Computed properties of MgLuPd4In2 (R-3m)

MgLuPd4In2 was built from MgLaPd4In2 (R-3m) by replacing La by Lu.

How was it computed?
PBEsol: plane-wave DFT (VASP), gave the structure
HSE06: hybrid DFT (VASP), at the PBEsol geometry
MACE-MPA-0: machine-learned potential, relaxed for itself
r2SCAN: meta-GGA DFT (VASP), relaxed for itself

Computing times, on virtual CPUs of a shared Intel Xeon server
Method | k-points | One run
PBEsol (VASP) | 9×9×9 | 91 s on 8 CPUs
r2SCAN (VASP) | 9×9×9 | 2.2 min on 16 CPUs
mBEEF (VASP) | 9×9×9 | 9.1 min on 2 CPUs
HSE06 (VASP) | 8×8×8 | 2.8 h on 16 CPUs
MACE-MPA-0 | n/a | under 1 s on 1 CPU
One run is the wall time to compute the 8-atom cell from scratch, at fixed geometry with those k-points, plus any analysis of its bands, orbitals and charges, which differs between methods. HSE06 (VASP) takes its exact exchange from every second k-point along each axis.

HSE06 tends to make a metal's bands too wide and its moments too large, so a GGA is often nearer to measurement. The density of states is a broadened average over interpolated bands, and can be 20% or more from the value at the Fermi level itself.

Where are the atoms?
The crystal is trigonal (R-3m). Its primitive cell in extended XYZ format, in Å:
8
Lattice="4.6158 0 0 -2.3079 -3.9974 0 0 2.6649 -7.4812" pbc="T T T"
Mg 2.308 1.332 -3.741
Pd 2.308 -1.332 -4.656
Pd 0 0 -2.826
Pd 2.308 1.332 -6.483
Pd 0 -2.665 -0.998
In 2.308 -1.332 -1.901
In 0 0 -5.58
Lu 0 0 0

What is known of its stability?
At 0 K, MACE-MPA-0 finds no imaginary vibration in a supercell of 64 atoms.

What does the calculation predict?
Formation energy (eV/atom): PBEsol gives −0.749, MACE-MPA-0 gives −0.762, r2SCAN gives −0.788
Volume per atom (Å³): PBEsol gives 17.25, MACE-MPA-0 gives 18.01, r2SCAN gives 17.63
Bulk modulus (GPa): MACE-MPA-0 gives 100
Density of states at E_F (states/eV per atom): PBEsol gives 0.37, HSE06 gives 0.28, r2SCAN gives 0.35

It has no band gap in PBEsol. It has none in HSE06 either.